Magnetic moments of Sm2Y6Fe5C12 (C2/m)

The starting structure is that of Y8Rh5C12 (C2/m), with the Y on one of its sites replaced by Sm, and Rh replaced by Fe.

VASP relaxed the atoms and the lattice in PBE, with PBE PAW potentials (C, Fe_pv, Y_sv, Sm_3), a 520 eV cutoff, Gaussian smearing of 0.1 eV and 7×4×7 k-points along the computed cell's own vectors. The spins are collinear and spin–orbit coupling is left out, so no moment has an orbital part. An atom's moment is the part within a sphere round it, so the atoms' moments needn't add up to the cell's. In a test, such moments on V to Ni lay typically 0.2 to 0.4 μB from measured ordered moments. In a test, a search of spin orders like the one below ended with antiparallel spins for three in four known antiferromagnets, and with parallel ones for seven in eight ferromagnets.

Computing times, on virtual CPUs of a shared Intel Xeon server
Method | k-points | Work | Runs | Total CPU time
PBE (VASP) | 7×4×7 | 1 cell of 25 atoms, relaxed | 6 | 20 h
A total includes any relaxation, mostly from another method's geometry, and further runs for band edges, spin states, other properties or references, whose cells and meshes can differ.

The 4f electrons of Sm are frozen in the core, as in Sm³⁺, so no computed moment includes theirs. By Hund's rules the free ion has 0.71 μB, from spin and orbit together, and a crystal's field can lower that. The PBE formation energy is against the pure elements, each relaxed by the same method, and has no fitted corrections. In a test on known compounds, such values lay typically 0.05 eV per atom from measured enthalpies, and over 0.18 in one case of ten. It doesn't show whether the crystal is stable against other compounds.

The crystal is monoclinic, C2/m (No. 12), with a = 27.535 Å, b = 3.621 Å, c = 7.293 Å, β = 91.6°. These and the sites are of the conventional cell, and the computed one has 25 atoms.

Element | Site | Position | Spin moment in PBE, without the 4f electrons of Sm (μB)
C | 4i | 0.0235, 0, 0.7664 | −0.02
C | 4i | 0.0506, 0, 0.6151 | −0.04
C | 4i | 0.1665, 0, 0.3724 | −0.04
C | 4i | 0.2157, 0, 0.3744 | −0.02
C | 4i | 0.8451, 0, 0.0498 | −0.04
C | 4i | 0.8017, 0, 0.1332 | −0.03
Fe | 2a | 0, 0, 0 | 1.46
Fe | 4i | 0.1066, 0, 0.4793 | 1.29
Fe | 4i | 0.1167, 0, 0.1561 | 1.58
Y | 4i | 0.3005, 0, 0.3898 | −0.04
Y | 4i | 0.4157, 0, 0.1547 | −0.12
Y | 4i | 0.5418, 0, 0.3104 | −0.18
Sm | 4i | 0.7066, 0, 0.1303 | −0.02

Property | Method and value
Net spin moment of the 25-atom cell, without the 4f electrons of Sm | PBE gives 5.64 μB
Formation energy | PBE gives −0.191 eV/atom
Volume | PBE gives 14.54 Å³ per atom

In PBE the state given has parallel spins, and no gap or one of under 0.1 eV. Its spins started with sizes of 3 μB on Fe. The crystal was first relaxed from a start with parallel spins, and two other patterns of signs were then tried at that geometry. The first state is the one given. The nearest other had antiparallel spins that don't cancel, with a net moment of 1.00 μB for this cell, and lay 18 meV per atom of Fe above it. An order that wasn't tried may lie lower. The relaxation kept the symmetry of the atoms and their starting spins. Any distortions of under 0.02 Å were then averaged out.